Relaxed structures: ScZrGe

In ScZrGe, every Sc atom was replaced by Lu or Hf. Each began in the structure of ScZrGe, and the atoms and the lattice relaxed within its symmetry.

ScZrGe (P4/nmm), relaxed in BEEF-vdW (VASP):
{"group": "P4/nmm", "origin": 2, "cell": {"a": 4.084, "c": 7.575}, "sites": [["Ge", "2c", 0.25, 0.25, 0.2791], ["Sc", "2c", 0.25, 0.25, 0.6521], ["Zr", "2a", 0.25, 0.75, 0]]}

ScZrGe (P4/nmm), relaxed in LDA (VASP):
{"group": "P4/nmm", "origin": 2, "cell": {"a": 3.97, "c": 7.479}, "sites": [["Ge", "2c", 0.25, 0.25, 0.2798], ["Sc", "2c", 0.25, 0.25, 0.6488], ["Zr", "2a", 0.25, 0.75, 0]]}

ScZrGe (P4/nmm), relaxed in r2SCAN+D3(BJ)-ATM (our DFT code):
{"group": "P4/nmm", "origin": 2, "cell": {"a": 4.052, "c": 7.529}, "sites": [["Ge", "2c", 0.25, 0.25, 0.2787], ["Sc", "2c", 0.25, 0.25, 0.6504], ["Zr", "2a", 0.25, 0.75, 0]]}

ScZrGe (P4/nmm), relaxed in HSE06 (our DFT code):
{"group": "P4/nmm", "origin": 2, "cell": {"a": 4.08, "c": 7.519}, "sites": [["Ge", "2c", 0.25, 0.25, 0.2769], ["Sc", "2c", 0.25, 0.25, 0.6524], ["Zr", "2a", 0.25, 0.75, 0]]}

LuZrGe (P4/nmm), relaxed in PBEsol (our DFT code):
{"group": "P4/nmm", "origin": 2, "cell": {"a": 4.094, "c": 7.667}, "sites": [["Ge", "2c", 0.25, 0.25, 0.2699], ["Lu", "2c", 0.25, 0.25, 0.6508], ["Zr", "2a", 0.25, 0.75, 0]]}

LuZrGe (P4/nmm), relaxed in LDA (VASP):
{"group": "P4/nmm", "origin": 2, "cell": {"a": 4.051, "c": 7.632}, "sites": [["Ge", "2c", 0.25, 0.25, 0.2716], ["Lu", "2c", 0.25, 0.25, 0.6502], ["Zr", "2a", 0.25, 0.75, 0]]}

LuZrGe (P4/nmm), relaxed in r2SCAN+D3(BJ)-ATM (our DFT code):
{"group": "P4/nmm", "origin": 2, "cell": {"a": 4.128, "c": 7.705}, "sites": [["Ge", "2c", 0.25, 0.25, 0.2712], ["Lu", "2c", 0.25, 0.25, 0.6519], ["Zr", "2a", 0.25, 0.75, 0]]}

LuZrGe (P4/nmm), relaxed in HSE06 (our DFT code):
{"group": "P4/nmm", "origin": 2, "cell": {"a": 4.165, "c": 7.74}, "sites": [["Ge", "2c", 0.25, 0.25, 0.2671], ["Lu", "2c", 0.25, 0.25, 0.6538], ["Zr", "2a", 0.25, 0.75, 0]]}

HfZrGe (P4/nmm), relaxed in PBEsol (our DFT code):
{"group": "P4/nmm", "origin": 2, "cell": {"a": 3.885, "c": 7.616}, "sites": [["Ge", "2c", 0.25, 0.25, 0.2767], ["Hf", "2c", 0.25, 0.25, 0.6363], ["Zr", "2a", 0.25, 0.75, 0]]}

HfZrGe (P4/nmm), relaxed in BEEF-vdW (VASP):
{"group": "P4/nmm", "origin": 2, "cell": {"a": 3.947, "c": 7.674}, "sites": [["Ge", "2c", 0.25, 0.25, 0.2772], ["Hf", "2c", 0.25, 0.25, 0.6378], ["Zr", "2a", 0.25, 0.75, 0]]}

HfZrGe (P4/nmm), relaxed in LDA (VASP):
{"group": "P4/nmm", "origin": 2, "cell": {"a": 3.852, "c": 7.586}, "sites": [["Ge", "2c", 0.25, 0.25, 0.2777], ["Hf", "2c", 0.25, 0.25, 0.6357], ["Zr", "2a", 0.25, 0.75, 0]]}

HfZrGe (P4/nmm), relaxed in r2SCAN+D3(BJ)-ATM (our DFT code):
{"group": "P4/nmm", "origin": 2, "cell": {"a": 3.914, "c": 7.641}, "sites": [["Ge", "2c", 0.25, 0.25, 0.2773], ["Hf", "2c", 0.25, 0.25, 0.637], ["Zr", "2a", 0.25, 0.75, 0]]}

HfZrGe (P4/nmm), relaxed in HSE06 (our DFT code):
{"group": "P4/nmm", "origin": 2, "cell": {"a": 3.938, "c": 7.636}, "sites": [["Ge", "2c", 0.25, 0.25, 0.2754], ["Hf", "2c", 0.25, 0.25, 0.6384], ["Zr", "2a", 0.25, 0.75, 0]]}

LuZrGe (P4/nmm), held on the lattice of ScZrGe, relaxed in r2SCAN (our DFT code):
{"group": "P4/nmm", "origin": 2, "cell": {"a": 4.07, "c": 7.552}, "sites": [["Ge", "2c", 0.25, 0.25, 0.2724], ["Lu", "2c", 0.25, 0.25, 0.6504], ["Zr", "2a", 0.25, 0.75, 0]]}

LuZrGe (P4/nmm), held on the lattice of ScZrGe, relaxed in PBEsol (our DFT code):
{"group": "P4/nmm", "origin": 2, "cell": {"a": 4.013, "c": 7.51}, "sites": [["Ge", "2c", 0.25, 0.25, 0.272], ["Lu", "2c", 0.25, 0.25, 0.6488], ["Zr", "2a", 0.25, 0.75, 0]]}

LuZrGe (P4/nmm), held on the lattice of ScZrGe, relaxed in LDA (VASP):
{"group": "P4/nmm", "origin": 2, "cell": {"a": 3.97, "c": 7.48}, "sites": [["Ge", "2c", 0.25, 0.25, 0.2734], ["Lu", "2c", 0.25, 0.25, 0.6482], ["Zr", "2a", 0.25, 0.75, 0]]}

LuZrGe (P4/nmm), held on the lattice of ScZrGe, relaxed in r2SCAN+D3(BJ)-ATM (our DFT code):
{"group": "P4/nmm", "origin": 2, "cell": {"a": 4.052, "c": 7.529}, "sites": [["Ge", "2c", 0.25, 0.25, 0.2727], ["Lu", "2c", 0.25, 0.25, 0.65], ["Zr", "2a", 0.25, 0.75, 0]]}

LuZrGe (P4/nmm), held on the lattice of ScZrGe, relaxed in HSE06 (our DFT code):
{"group": "P4/nmm", "origin": 2, "cell": {"a": 4.08, "c": 7.519}, "sites": [["Ge", "2c", 0.25, 0.25, 0.2693], ["Lu", "2c", 0.25, 0.25, 0.6512], ["Zr", "2a", 0.25, 0.75, 0]]}
